Na2TcI6 (R-3)

The starting structure is a calculated one, made by putting other elements into a structure from the Materials Project or the Crystallography Open Database and relaxing it with the learned potential PET-OMat.

How was it computed?
Our DFT code relaxed the cell in r2SCAN+rVV10, with our DFT code's soft PAW datasets, plane waves to 500 eV, Gaussian smearing of 0.1 eV. That geometry also served for the hybrid HSE06 (our DFT code). A copy was also relaxed with rVV10 (our DFT code).

Computing times, on virtual CPUs of a shared AMD EPYC server
Method | k-points | One run
r2SCAN+rVV10 (our DFT code) | 5×5×5 | 65 s on 1 CPU
r2SCAN+rVV10 (VASP) | 5×5×5 | not given
rVV10 (our DFT code) | 5×5×5 | 52 s on 1 CPU
r2SCAN (VASP) | 5×5×5 | not given
HSE06 (our DFT code) | 5×5×5 | 1.9 min on 8 CPUs
One run is the wall time to compute the 9-atom cell from scratch, at fixed geometry with those k-points, plus any analysis of its bands, orbitals and charges, which differs between methods.

The formation energy's elemental references include the I2 molecule. HSE06 tends to make a metal's bands too wide and its moments too large, so a GGA is often nearer to measurement. The density of states is a broadened average over interpolated bands, and can be 20% or more from the value at the Fermi level itself.

Where are the atoms?
The crystal is trigonal, R-3 (No. 148, hexagonal axes), with a = 7.500 Å, c = 18.834 Å. Its sites are Na 6c (0, 0, 0.3158); Tc 3a (0, 0, 0); I 18f (0.0312, 0.3080, 0.0852).

What does the calculation predict?
Property | Method and value
Formation energy (eV/atom) | r2SCAN+rVV10 gives −0.889, rVV10 gives −0.885
Volume per atom (Å³) | r2SCAN+rVV10 gives 33.98, rVV10 gives 34.46
Bulk modulus (GPa) | rVV10 gives 19
Density of states at E_F (states/eV per atom) | r2SCAN+rVV10 gives 1.20, HSE06 gives 1.04, rVV10 gives 1.22
Shear modulus (GPa) | rVV10 gives 8
Highest phonon at Γ (cm⁻¹) | rVV10 gives 173

It has no band gap in r2SCAN+rVV10, and the states at the Fermi level are mainly Tc d and I p. It has none in HSE06 either. Local-orbital optB88-vdW in the program CP2K has no result, as it relaxes the crystal to another structure. PBEsol+DMFT in the program w2dynamics has no result, as its moments came out too far above those with which the cell was relaxed.

What is known of its stability?
At 0 K, rVV10 finds no imaginary vibration at the zone centre.